Relaxed structures: HfCo2

Hydrostatic pressure was applied to HfCo2. The atoms and the lattice relaxed at each pressure.

HfCo2 (Fd-3m), relaxed in PBE (GPAW):
{"group": "Fd-3m", "origin": 2, "cell": {"a": 6.87}, "sites": [["Co", "16c", 0, 0, 0], ["Hf", "8b", 0.125, 0.125, 0.625]]}

HfCo2 (Fd-3m), at 3 GPa, relaxed in LDA (VASP):
{"group": "Fd-3m", "origin": 2, "cell": {"a": 6.67}, "sites": [["Co", "16c", 0, 0, 0], ["Hf", "8b", 0.125, 0.125, 0.625]]}

HfCo2 (Fd-3m), at 3 GPa, relaxed in r2SCAN (VASP):
{"group": "Fd-3m", "origin": 2, "cell": {"a": 6.758}, "sites": [["Co", "16c", 0, 0, 0], ["Hf", "8b", 0.125, 0.125, 0.625]]}

HfCo2 (Fd-3m), at 3 GPa, relaxed in PBE (CP2K):
{"group": "Fd-3m", "origin": 2, "cell": {"a": 6.822}, "sites": [["Co", "16c", 0, 0, 0], ["Hf", "8b", 0.125, 0.125, 0.625]]}

HfCo2 (Fd-3m), at 6 GPa, relaxed in LDA (VASP):
{"group": "Fd-3m", "origin": 2, "cell": {"a": 6.644}, "sites": [["Co", "16c", 0, 0, 0], ["Hf", "8b", 0.125, 0.125, 0.625]]}

HfCo2 (Fd-3m), at 6 GPa, relaxed in r2SCAN (VASP):
{"group": "Fd-3m", "origin": 2, "cell": {"a": 6.73}, "sites": [["Co", "16c", 0, 0, 0], ["Hf", "8b", 0.125, 0.125, 0.625]]}

HfCo2 (Fd-3m), at 6 GPa, relaxed in PBE (CP2K):
{"group": "Fd-3m", "origin": 2, "cell": {"a": 6.791}, "sites": [["Co", "16c", 0, 0, 0], ["Hf", "8b", 0.125, 0.125, 0.625]]}

HfCo2 (Fd-3m), at 9 GPa, relaxed in LDA (VASP):
{"group": "Fd-3m", "origin": 2, "cell": {"a": 6.619}, "sites": [["Co", "16c", 0, 0, 0], ["Hf", "8b", 0.125, 0.125, 0.625]]}

HfCo2 (Fd-3m), at 9 GPa, relaxed in r2SCAN (VASP):
{"group": "Fd-3m", "origin": 2, "cell": {"a": 6.702}, "sites": [["Co", "16c", 0, 0, 0], ["Hf", "8b", 0.125, 0.125, 0.625]]}

HfCo2 (Fd-3m), at 9 GPa, relaxed in PBE (CP2K):
{"group": "Fd-3m", "origin": 2, "cell": {"a": 6.762}, "sites": [["Co", "16c", 0, 0, 0], ["Hf", "8b", 0.125, 0.125, 0.625]]}

HfCo2 (Fd-3m), at 12 GPa, relaxed in LDA (VASP):
{"group": "Fd-3m", "origin": 2, "cell": {"a": 6.595}, "sites": [["Co", "16c", 0, 0, 0], ["Hf", "8b", 0.125, 0.125, 0.625]]}

HfCo2 (Fd-3m), at 12 GPa, relaxed in PBE (GPAW):
{"group": "Fd-3m", "origin": 2, "cell": {"a": 6.748}, "sites": [["Co", "16c", 0, 0, 0], ["Hf", "8b", 0.125, 0.125, 0.625]]}

HfCo2 (Fd-3m), at 12 GPa, relaxed in r2SCAN (VASP):
{"group": "Fd-3m", "origin": 2, "cell": {"a": 6.676}, "sites": [["Co", "16c", 0, 0, 0], ["Hf", "8b", 0.125, 0.125, 0.625]]}
